Relaxed structures: Ga3Al2B3N8

In Ga3Al2B3N8, every Ga atom was replaced by Sc, As or In. Each began in the structure of Ga3Al2B3N8, and the atoms and the lattice relaxed within its symmetry.

Sc3Al2B3N8 (Pmm2), held on the lattice of Ga3Al2B3N8, relaxed in PBE+D3(BJ) (VASP):
{"group": "Pmm2", "cell": {"a": 2.858, "b": 6.643, "c": 10.379}, "sites": [["Al", "1b", 0, 0.5, 0.4642], ["Al", "1d", 0.5, 0.5, 0.2073], ["B", "1a", 0, 0, 0.5799], ["B", "1c", 0.5, 0, 0.7755], ["B", "1d", 0.5, 0.5, 0.6839], ["N", "1a", 0, 0, 0.2163], ["N", "1a", 0, 0, 0.7156], ["N", "1b", 0, 0.5, 0.2993], ["N", "1b", 0, 0.5, 0.7404], ["N", "1c", 0.5, 0, 0.5224], ["N", "1c", 0.5, 0, 0.9108], ["N", "1d", 0.5, 0.5, 0.0433], ["N", "1d", 0.5, 0.5, 0.5504], ["Sc", "1a", 0, 0, 0.0331], ["Sc", "1b", 0, 0.5, 0.9238], ["Sc", "1c", 0.5, 0, 0.3341]]}
